Relaxed structures: Mg2BeHgZn2Te6

In Mg2BeHgZn2Te6, a fraction x of the Te atoms was replaced by S. Every composition used one cell of 12 atoms with 6 of these sites, and the atoms and the lattice relaxed.

Mg2BeHgZn2Te6 (C2), relaxed in optPBE-vdW (VASP):
{"group": "C2", "cell": {"a": 6.302, "b": 18.836, "c": 6.31, "beta": 90.12}, "sites": [["Be", "2a", 0, 0.4958, 0], ["Hg", "2b", 0, 0.9989, 0.5], ["Mg", "2a", 0, 0.1679, 0], ["Mg", "2b", 0, 0.6635, 0.5], ["Te", "4c", 0.2231, 0.5767, 0.781], ["Te", "4c", 0.2272, 0.4176, 0.2248], ["Te", "4c", 0.2491, 0.7555, 0.2585], ["Zn", "2a", 0, 0.8354, 0], ["Zn", "2b", 0, 0.3389, 0.5]]}

Mg2BeHgZn2Te4S2 (P1), relaxed in PBEsol (our DFT code):
12
Lattice="0.0017 0.0262 -5.9717 5.9371 0.0418 0.0098 -3.0312 -8.8242 0.0343" pbc="T T T"
Be -0.191 -8.68 -5.753
S -1.383 -7.386 -4.624
Te 4.275 -1.45 -4.602
Te 1.475 -4.305 -4.416
Hg -2.974 -8.783 -3.085
Mg -0.244 -5.912 -3.009
Zn 3.057 -2.928 -2.801
S -1.484 -4.359 -1.535
Te 1.268 -7.377 -1.259
Te 1.59 -1.39 -1.307
Zn -0.107 -3.019 -0.147
Mg 3.194 -5.828 -0.017

Mg2BeHgZn2Te3S3 (P1), relaxed in PBEsol (our DFT code):
12
Lattice="0.0113 -0.0082 -5.8446 5.7915 -0.0748 -0.0001 -2.7838 -8.6232 -0.012" pbc="T T T"
Mg 2.677 -5.809 -5.761
Zn 0.254 -2.845 -5.787
Te -1.184 -7.334 -4.635
Te 4.265 -1.454 -4.559
S 1.487 -4.211 -4.316
Mg 0.282 -5.829 -2.919
Zn 2.787 -2.825 -2.931
Hg 0.05 -0.013 -2.713
Te 4.386 -4.306 -1.484
S 1.358 -7.372 -1.319
S 1.643 -1.49 -1.332
Be 2.899 -0.131 -0.295

Mg2BeHgZn2Te3S3 (P1), relaxed in optPBE-vdW (VASP):
12
Lattice="0.0112 -0.0043 -5.9616 5.9275 -0.0826 0.0003 -2.8388 -8.7188 -0.0065" pbc="T T T"
Mg 2.755 -5.879 -5.883
Zn 0.254 -2.889 -5.884
Te -1.207 -7.384 -4.725
Te 4.35 -1.467 -4.66
S 1.537 -4.307 -4.397
Mg 0.289 -5.897 -2.975
Zn 2.867 -2.868 -2.983
Hg 0.055 -0.014 -2.782
Te 4.498 -4.387 -1.517
S 1.376 -7.419 -1.332
S 1.704 -1.5 -1.334
Be 2.963 -0.107 -0.309

Mg2BeHgZn2TeS5 (P1), relaxed in PBEsol (our DFT code):
12
Lattice="0.0022 -0.0284 -5.5996 5.5967 0.0318 0.0086 -2.8464 -8.2636 -0.047" pbc="T T T"
Be 0.06 -8.176 -5.527
Zn -0.144 -2.86 -5.549
S -1.233 -6.925 -4.404
S 4.028 -1.353 -4.369
S 1.361 -4.109 -4.181
Hg 2.681 -8.218 -2.948
Zn 2.834 -2.774 -2.945
Mg -0.015 -5.565 -2.777
S 4.166 -4.048 -1.473
S 1.218 -6.944 -1.213
Te 1.538 -1.363 -1.232
Mg 2.772 -5.47 -0.048

Mg2BeHgZn2S6 (C2), relaxed in PBEsol (our DFT code):
{"group": "C2", "cell": {"a": 5.456, "b": 16.221, "c": 5.464, "beta": 90.21}, "sites": [["Be", "2a", 0, 0.4948, 0], ["Hg", "2b", 0, 0.0001, 0.5], ["Mg", "2a", 0, 0.168, 0], ["Mg", "2b", 0, 0.6633, 0.5], ["S", "4c", 0.2172, 0.5758, 0.7874], ["S", "4c", 0.2227, 0.4171, 0.2204], ["S", "4c", 0.2484, 0.7564, 0.2588], ["Zn", "2a", 0, 0.8361, 0], ["Zn", "2b", 0, 0.3391, 0.5]]}

Mg2BeHgZn2S6 (C2), relaxed in optPBE-vdW (VASP):
{"group": "C2", "cell": {"a": 5.56, "b": 16.377, "c": 5.568, "beta": 90.19}, "sites": [["Be", "2a", 0, 0.4964, 0], ["Hg", "2b", 0, 0.0001, 0.5], ["Mg", "2a", 0, 0.1676, 0], ["Mg", "2b", 0, 0.6633, 0.5], ["S", "4c", 0.2156, 0.5777, 0.7883], ["S", "4c", 0.2199, 0.4175, 0.2174], ["S", "4c", 0.2493, 0.7542, 0.2592], ["Zn", "2a", 0, 0.8352, 0], ["Zn", "2b", 0, 0.3387, 0.5]]}
